Relaxed structures: Ir

In pure Ir, every Ir atom was replaced by Co, Rh, Pd or Pt. Each began in the structure of Ir, and the atoms and the lattice relaxed within its symmetry.

Ir (Fm-3m), relaxed in WC (ABINIT):
{"group": "Fm-3m", "cell": {"a": 3.843}, "sites": [["Ir", "4a", 0, 0, 0]]}

Rh (Fm-3m), relaxed in PBE (CP2K):
{"group": "Fm-3m", "cell": {"a": 3.846}, "sites": [["Rh", "4a", 0, 0, 0]]}
